MgAgZn2 (P4/mmm)

This crystal was modelled from MgPdZn2 (P4/mmm) by replacing Pd by Ag.

How was it computed?
We optimised the atoms and lattice with plane-wave r2SCAN in our DFT code, keeping the symmetry. For comparison we relaxed it with the hybrid HSE06 (our DFT code).

Computing times, on virtual CPUs of a shared AMD EPYC server
Method | k-points | One run
r2SCAN (our DFT code) | 10×10×9 | 22 s on 1 CPU
MS2 (GPAW) | 10×10×9 | not given
HSE06 (our DFT code) | 8×8×7 | 51 s on 2 CPUs
HISS (our DFT code) | 8×8×7 | 51 s on 2 CPUs
One run is the wall time to compute the 4-atom cell from scratch, at fixed geometry with those k-points, plus any analysis of its bands, orbitals and charges, which differs between methods.

The plasma energy is the unscreened one, from the bands' slopes on the Fermi surface, which was sampled on a fine grid of its own, and not on the k-mesh. It is not the plasmon's energy, which is shifted by transitions between bands. Among metals that have been measured, Drude fits to optical data mostly come within 10% of such values for simple and noble metals. They are up to about 40% lower for transition metals and their compounds, and lower still for strongly correlated ones. The mean over directions is a root mean square. The product ρλ of resistivity and mean free path follows from the Fermi surface alone, which was sampled on a fine grid of its own, and not on the k-mesh. It assumes one mean free path λ for all electrons, and gives neither ρ nor λ by itself. The smaller it is, the less resistivity a thin film's or wire's surfaces add. As a guide to real films it is rough: among metals that have been measured, fits to resistivity against thickness match it for some, and are larger for most, at times tenfold. The mean over directions is a harmonic one. HSE06 tends to make a metal's bands too wide and its moments too large, so a GGA is often nearer to measurement.

Where are the atoms?
The crystal is tetragonal (P4/mmm). Its primitive cell in fractional coordinates:
a, b, c = 3.944, 3.944, 4.158 Å; α, β, γ = 90°, 90°, 90°
Mg 0 0 0
Zn 0 0.5 0.5
Zn 0.5 0 0.5
Ag 0.5 0.5 0

What is known of its stability?
At 0 K, r2SCAN finds no imaginary vibration at the zone centre.

What does the calculation predict?
Property | r2SCAN | HSE06
Formation energy (eV/atom) | −0.061 | −0.075
Volume per atom (Å³) | 16.17 | 16.82
Drude plasma energy (mean over directions), in eV | 8.94 | n/a
Resistivity times mean free path, ρλ (mean over directions), in 10⁻¹⁶ Ω m² | 8.33 | n/a

It has no band gap in r2SCAN. It has none in HSE06 or HISS either.